Relaxed structures: WGa4

In WGa4, one W atom in 5 was replaced by Mn, Nb or Hf. All runs used one cell of 25 atoms, in which the atoms and the lattice relaxed.

WGa4 (Im-3m), relaxed in r2SCAN (our DFT code):
{"group": "Im-3m", "cell": {"a": 5.845}, "sites": [["Ga", "8c", 0.25, 0.25, 0.25], ["W", "2a", 0, 0, 0]]}

WGa4 (Im-3m), relaxed in PBEsol (our DFT code):
{"group": "Im-3m", "cell": {"a": 5.826}, "sites": [["Ga", "8c", 0.25, 0.25, 0.25], ["W", "2a", 0, 0, 0]]}

WGa4 (Im-3m), relaxed in r2SCAN+SOC (our DFT code):
{"group": "Im-3m", "cell": {"a": 5.844}, "sites": [["Ga", "8c", 0.25, 0.25, 0.25], ["W", "2a", 0, 0, 0]]}

WGa4 (started in Im-3m), relaxed in MS-PBEl (VASP):
{"group": "R-3m", "cell": {"a": 8.27, "c": 5.06}, "sites": [["Ga", "3b", 0, 0, 0.5], ["Ga", "9d", 0, 0.5, 0.5], ["W", "3a", 0, 0, 0]]}

WGa4 (started in Im-3m), relaxed in HSE06 (our DFT code):
{"group": "R-3m", "cell": {"a": 8.281, "c": 5.079}, "sites": [["Ga", "3b", 0, 0, 0.5], ["Ga", "9d", 0, 0.5, 0.5], ["W", "3a", 0, 0, 0]]}

Mn substituting for W in WGa4 (Im-3m), 1 in 5, relaxed in r2SCAN (our DFT code):
{"group": "R-3m", "cell": {"a": 8.172, "c": 25.039}, "sites": [["Ga", "3b", 0, 0, 0.5], ["Ga", "6c", 0, 0, 0.0969], ["Ga", "6c", 0, 0, 0.2987], ["Ga", "9d", 0, 0.5, 0.5], ["Ga", "18h", 0.0003, 0.5001, 0.1001], ["Ga", "18h", 0.0077, 0.5038, 0.6987], ["Mn", "3a", 0, 0, 0], ["W", "6c", 0, 0, 0.1986], ["W", "6c", 0, 0, 0.3986]]}

Mn substituting for W in WGa4 (Im-3m), 1 in 5, relaxed in PBEsol (our DFT code):
{"group": "R-3m", "cell": {"a": 8.146, "c": 24.961}, "sites": [["Ga", "3b", 0, 0, 0.5], ["Ga", "6c", 0, 0, 0.0969], ["Ga", "6c", 0, 0, 0.2987], ["Ga", "9d", 0, 0.5, 0.5], ["Ga", "18h", 0.0003, 0.5002, 0.1001], ["Ga", "18h", 0.0077, 0.5039, 0.6987], ["Mn", "3a", 0, 0, 0], ["W", "6c", 0, 0, 0.1985], ["W", "6c", 0, 0, 0.3986]]}

Mn substituting for W in WGa4 (Im-3m), 1 in 5, relaxed in r2SCAN+SOC (our DFT code):
{"group": "R-3m", "cell": {"a": 8.17, "c": 25.034}, "sites": [["Ga", "3b", 0, 0, 0.5], ["Ga", "6c", 0, 0, 0.0969], ["Ga", "6c", 0, 0, 0.2987], ["Ga", "9d", 0, 0.5, 0.5], ["Ga", "18h", 0.0003, 0.5001, 0.1001], ["Ga", "18h", 0.0077, 0.5038, 0.6987], ["Mn", "3a", 0, 0, 0], ["W", "6c", 0, 0, 0.1986], ["W", "6c", 0, 0, 0.3986]]}

Mn substituting for W in WGa4 (Im-3m), 1 in 5, relaxed in MS-PBEl (VASP):
{"group": "R-3m", "cell": {"a": 8.18, "c": 25.076}, "sites": [["Ga", "3b", 0, 0, 0.5], ["Ga", "6c", 0, 0, 0.0968], ["Ga", "6c", 0, 0, 0.2987], ["Ga", "9d", 0, 0.5, 0.5], ["Ga", "18h", 0.0003, 0.5002, 0.1002], ["Ga", "18h", 0.0072, 0.5036, 0.6986], ["Mn", "3a", 0, 0, 0], ["W", "6c", 0, 0, 0.1985], ["W", "6c", 0, 0, 0.3986]]}

Mn substituting for W in WGa4 (Im-3m), 1 in 5, relaxed in HSE06 (our DFT code):
{"group": "R-3m", "cell": {"a": 8.188, "c": 25.081}, "sites": [["Ga", "3b", 0, 0, 0.5], ["Ga", "6c", 0, 0, 0.0968], ["Ga", "6c", 0, 0, 0.2987], ["Ga", "9d", 0, 0.5, 0.5], ["Ga", "18h", 0.0003, 0.5002, 0.1002], ["Ga", "18h", 0.0078, 0.5039, 0.6987], ["Mn", "3a", 0, 0, 0], ["W", "6c", 0, 0, 0.1985], ["W", "6c", 0, 0, 0.3986]]}

Nb substituting for W in WGa4 (Im-3m), 1 in 5, relaxed in r2SCAN (our DFT code):
{"group": "R-3m", "cell": {"a": 8.314, "c": 25.457}, "sites": [["Ga", "3b", 0, 0, 0.5], ["Ga", "6c", 0, 0, 0.1011], ["Ga", "6c", 0, 0, 0.3005], ["Ga", "9d", 0, 0.5, 0.5], ["Ga", "18h", 0.0004, 0.5002, 0.9003], ["Ga", "18h", 0.0027, 0.5013, 0.2993], ["Nb", "3a", 0, 0, 0], ["W", "6c", 0, 0, 0.2006], ["W", "6c", 0, 0, 0.4007]]}

Nb substituting for W in WGa4 (Im-3m), 1 in 5, relaxed in PBEsol (our DFT code):
{"group": "R-3m", "cell": {"a": 8.283, "c": 25.366}, "sites": [["Ga", "3b", 0, 0, 0.5], ["Ga", "6c", 0, 0, 0.101], ["Ga", "6c", 0, 0, 0.3005], ["Ga", "9d", 0, 0.5, 0.5], ["Ga", "18h", 0.0005, 0.5002, 0.9003], ["Ga", "18h", 0.0023, 0.5012, 0.2994], ["Nb", "3a", 0, 0, 0], ["W", "6c", 0, 0, 0.2005], ["W", "6c", 0, 0, 0.4006]]}

Nb substituting for W in WGa4 (Im-3m), 1 in 5, relaxed in r2SCAN+SOC (our DFT code):
{"group": "R-3m", "cell": {"a": 8.312, "c": 25.45}, "sites": [["Ga", "3b", 0, 0, 0.5], ["Ga", "6c", 0, 0, 0.1012], ["Ga", "6c", 0, 0, 0.3005], ["Ga", "9d", 0, 0.5, 0.5], ["Ga", "18h", 0.0004, 0.5002, 0.9003], ["Ga", "18h", 0.0028, 0.5014, 0.2993], ["Nb", "3a", 0, 0, 0], ["W", "6c", 0, 0, 0.2006], ["W", "6c", 0, 0, 0.4007]]}

Nb substituting for W in WGa4 (Im-3m), 1 in 5, relaxed in MS-PBEl (VASP):
{"group": "R-3m", "cell": {"a": 8.316, "c": 25.468}, "sites": [["Ga", "3b", 0, 0, 0.5], ["Ga", "6c", 0, 0, 0.1011], ["Ga", "6c", 0, 0, 0.3005], ["Ga", "9d", 0, 0.5, 0.5], ["Ga", "18h", 0.0002, 0.5001, 0.9], ["Ga", "18h", 0.001, 0.5005, 0.2981], ["Nb", "3a", 0, 0, 0], ["W", "6c", 0, 0, 0.2005], ["W", "6c", 0, 0, 0.4009]]}

Hf substituting for W in WGa4 (Im-3m), 1 in 5, relaxed in r2SCAN (our DFT code):
{"group": "R-3m", "cell": {"a": 8.366, "c": 25.599}, "sites": [["Ga", "3b", 0, 0, 0.5], ["Ga", "6c", 0, 0, 0.1032], ["Ga", "6c", 0, 0, 0.3012], ["Ga", "9d", 0, 0.5, 0.5], ["Ga", "18h", 0.0011, 0.5006, 0.9005], ["Ga", "18h", 0.0082, 0.5041, 0.2975], ["Hf", "3a", 0, 0, 0], ["W", "6c", 0, 0, 0.2013], ["W", "6c", 0, 0, 0.4016]]}

Hf substituting for W in WGa4 (Im-3m), 1 in 5, relaxed in PBEsol (our DFT code):
{"group": "R-3m", "cell": {"a": 8.332, "c": 25.501}, "sites": [["Ga", "3b", 0, 0, 0.5], ["Ga", "6c", 0, 0, 0.1029], ["Ga", "6c", 0, 0, 0.3011], ["Ga", "9d", 0, 0.5, 0.5], ["Ga", "18h", 0.0011, 0.5006, 0.9004], ["Ga", "18h", 0.0074, 0.5037, 0.2976], ["Hf", "3a", 0, 0, 0], ["W", "6c", 0, 0, 0.2012], ["W", "6c", 0, 0, 0.4015]]}

Hf substituting for W in WGa4 (Im-3m), 1 in 5, relaxed in r2SCAN+SOC (our DFT code):
{"group": "R-3m", "cell": {"a": 8.363, "c": 25.592}, "sites": [["Ga", "3b", 0, 0, 0.5], ["Ga", "6c", 0, 0, 0.1033], ["Ga", "6c", 0, 0, 0.3012], ["Ga", "9d", 0, 0.5, 0.5], ["Ga", "18h", 0.0011, 0.5005, 0.9005], ["Ga", "18h", 0.0083, 0.5041, 0.2977], ["Hf", "3a", 0, 0, 0], ["W", "6c", 0, 0, 0.2014], ["W", "6c", 0, 0, 0.4016]]}

Hf substituting for W in WGa4 (Im-3m), 1 in 5, relaxed in MS-PBEl (VASP):
{"group": "R-3m", "cell": {"a": 8.363, "c": 25.619}, "sites": [["Ga", "3b", 0, 0, 0.5], ["Ga", "6c", 0, 0, 0.1029], ["Ga", "6c", 0, 0, 0.3014], ["Ga", "9d", 0, 0.5, 0.5], ["Ga", "18h", 0.0007, 0.5004, 0.9001], ["Ga", "18h", 0.0075, 0.5038, 0.2975], ["Hf", "3a", 0, 0, 0], ["W", "6c", 0, 0, 0.2012], ["W", "6c", 0, 0, 0.4017]]}
